Rb2Mg2PAs (P4mm)

Rb2Mg2PAs was derived from Na2Mg2PAs (P4mm) by replacing Na by Rb.

The geometry is from r2SCAN (VASP, 450 eV cutoff) under symmetry constraints. Single-point runs followed with the hybrid HSE06 (VASP).

Computing times, on virtual CPUs of a shared Intel Xeon server
Method | k-points | One run
r2SCAN (VASP) | 6×6×4 | 88 s on 1 CPU
LAK (VASP) | 6×6×4 | 2.3 min on 1 CPU
mBEEF (VASP) | 6×6×4 | 1.7 min on 1 CPU
DSH (VASP) | 3×3×2 | 88 s on 1 CPU
HSE06 (VASP) | 3×3×2 | 79 s on 1 CPU
One run is the wall time to compute the 6-atom cell from scratch, at fixed geometry with those k-points, plus any analysis of its bands, orbitals and charges, which differs between methods. One run of DSH (VASP) leaves out the run for its permittivity.

The formation energy's elemental references include orthorhombic P. A mobility here is the drift mobility that phonons alone allow, with no impurities, defects or alloy disorder; a Hall mobility can be 0.6 to 2 times that. It is from the Boltzmann equation at the r2SCAN geometry, with bands fitted to a separate HSE06 run and spin–orbit coupling added. The phonons and couplings are PBEsol's, as the program for them takes no meta-GGA. The phonons are adjusted to match the speeds of sound and zone-centre vibrations of r2SCAN (VASP), and PBEsol's permittivity is lowered by a rule tuned to measured ones. In tests with r2SCAN the mobility was 0.7 to 1.2 times the highest measured one for the purest crystals (Si, Ge, GaAs and InP). Across 33 crystals this ratio was typically 1.3, as it was with PBEsol, and between 0.8 and 5 in four cases out of five. A change of under about 10% can be numerical. For holes, two kinds of valley lie so close in energy that HSE06's usual error could change the mobility greatly.

The crystal is tetragonal (P4mm). Its primitive cell in POSCAR format:
Rb2Mg2PAs
1.0
4.5457 0 0
0 4.5457 0
0 0 8.0357
Rb Mg P As
2 2 1 1
Direct
0 0 0.9884
0.5 0.5 0.2723
0.5 0 0.6354
0 0.5 0.6354
0.5 0.5 0.8053
0 0 0.453

Property | Method and value
Band gap (eV) | r2SCAN gives 1.83, HSE06 gives 2.03
Formation energy (eV/atom) | r2SCAN gives −0.806
Volume per atom (Å³) | r2SCAN gives 27.67
Electron mobility at 300 K (mean over directions), in cm²/(V s) | r2SCAN gives 303

In r2SCAN the gap is indirect; the valence edge is mainly As p and P p; the conduction edge is mainly P s, As s and Rb s. Local-orbital LDA in the program PySCF disagrees on the band gap, giving 0.98 eV. LDA in the program ABINIT disagrees on the band gap, giving 1.04 eV.

At 0 K, r2SCAN finds no imaginary vibration at the zone centre.